Ta3NbRh12 (Im-3m)

Ta3NbRh12 was derived from TaRh3 (Pm-3m) by replacing 25% of the Ta by Nb in an ordered pattern.

r2SCAN: meta-GGA DFT (VASP), gave the structure
MACE-MPA-0: machine-learned potential, relaxed for itself
MS1: meta-GGA DFT (VASP), relaxed for itself

Computing times, on virtual CPUs of a shared Intel Xeon server
Method | k-points | One run
r2SCAN (VASP) | 5×5×5 | 2.4 min on 4 CPUs
MS1 (VASP) | 5×5×5 | 2.8 min on 4 CPUs
MACE-MPA-0 | n/a | under 1 s on 1 CPU
One run is the wall time to compute the 16-atom cell from scratch, at fixed geometry with those k-points, plus any analysis of its bands, orbitals and charges, which differs between methods.

MS1 is a meta-GGA “made simple”, with one fitted parameter. The density of states is a broadened average over interpolated bands, and can be 20% or more from the value at the Fermi level itself.

data_Ta3NbRh12
_symmetry_space_group_name_H-M 'Im-3m'
_symmetry_Int_Tables_number 229
_cell_length_a 7.739
_cell_length_b 7.739
_cell_length_c 7.739
_cell_angle_alpha 90
_cell_angle_beta 90
_cell_angle_gamma 90
loop_
_atom_site_label
_atom_site_fract_x
_atom_site_fract_y
_atom_site_fract_z
Rh1 0 0.25 0.25
Nb1 0 0 0
Ta1 0 0 0.5

Property | r2SCAN | MACE-MPA-0 | MS1
Formation energy (eV/atom) | −0.624 | −0.589 | −0.654
Volume per atom (Å³) | 14.48 | 14.89 | 14.30
Bulk modulus (GPa) | n/a | 280 | n/a
Density of states within 0.4 eV of E_F (states/eV per atom) | 0.57 | n/a | 0.47

It has no band gap in r2SCAN, and the states at the Fermi level are mainly Rh d.

At 0 K, MACE-MPA-0 finds no imaginary vibration at the zone centre.